Relaxed structures: GaAl5P3As3

In GaAl5P3As3, every P atom was replaced by N or Sb. Each began in the structure of GaAl5P3As3, and the atoms and the lattice relaxed within its symmetry.

GaAl5N3As3 (P3m1), relaxed in r2SCAN (VASP):
{"group": "P3m1", "cell": {"a": 3.533, "c": 17.821}, "sites": [["Al", "1a", 0, 0, 0.0076], ["Al", "1b", "1/3", "2/3", 0.3389], ["Al", "1b", "1/3", "2/3", 0.8097], ["Al", "1c", "2/3", "1/3", 0.1418], ["Al", "1c", "2/3", "1/3", 0.675], ["As", "1b", "1/3", "2/3", 0.4748], ["As", "1b", "1/3", "2/3", 0.9456], ["As", "1c", "2/3", "1/3", 0.278], ["Ga", "1a", 0, 0, 0.5368], ["N", "1a", 0, 0, 0.1139], ["N", "1a", 0, 0, 0.6469], ["N", "1c", "2/3", "1/3", 0.7807]]}

GaAl5N3As3 (P3m1), relaxed in PBEsol (VASP):
{"group": "P3m1", "cell": {"a": 3.496, "c": 18.044}, "sites": [["Al", "1a", 0, 0, 0.0095], ["Al", "1b", "1/3", "2/3", 0.3405], ["Al", "1b", "1/3", "2/3", 0.8076], ["Al", "1c", "2/3", "1/3", 0.1405], ["Al", "1c", "2/3", "1/3", 0.6751], ["As", "1b", "1/3", "2/3", 0.475], ["As", "1b", "1/3", "2/3", 0.9433], ["As", "1c", "2/3", "1/3", 0.2763], ["Ga", "1a", 0, 0, 0.5397], ["N", "1a", 0, 0, 0.1144], ["N", "1a", 0, 0, 0.6478], ["N", "1c", "2/3", "1/3", 0.7803]]}

GaAl5Sb3As3 (P3m1), relaxed in PBEsol (VASP):
{"group": "P3m1", "cell": {"a": 4.191, "c": 20.543}, "sites": [["Al", "1a", 0, 0, 0.9984], ["Al", "1b", "1/3", "2/3", 0.3319], ["Al", "1b", "1/3", "2/3", 0.8425], ["Al", "1c", "2/3", "1/3", 0.1763], ["Al", "1c", "2/3", "1/3", 0.6645], ["As", "1b", "1/3", "2/3", 0.4518], ["As", "1b", "1/3", "2/3", 0.9624], ["As", "1c", "2/3", "1/3", 0.2962], ["Ga", "1a", 0, 0, 0.4876], ["Sb", "1a", 0, 0, 0.1279], ["Sb", "1a", 0, 0, 0.6166], ["Sb", "1c", "2/3", "1/3", 0.7939]]}
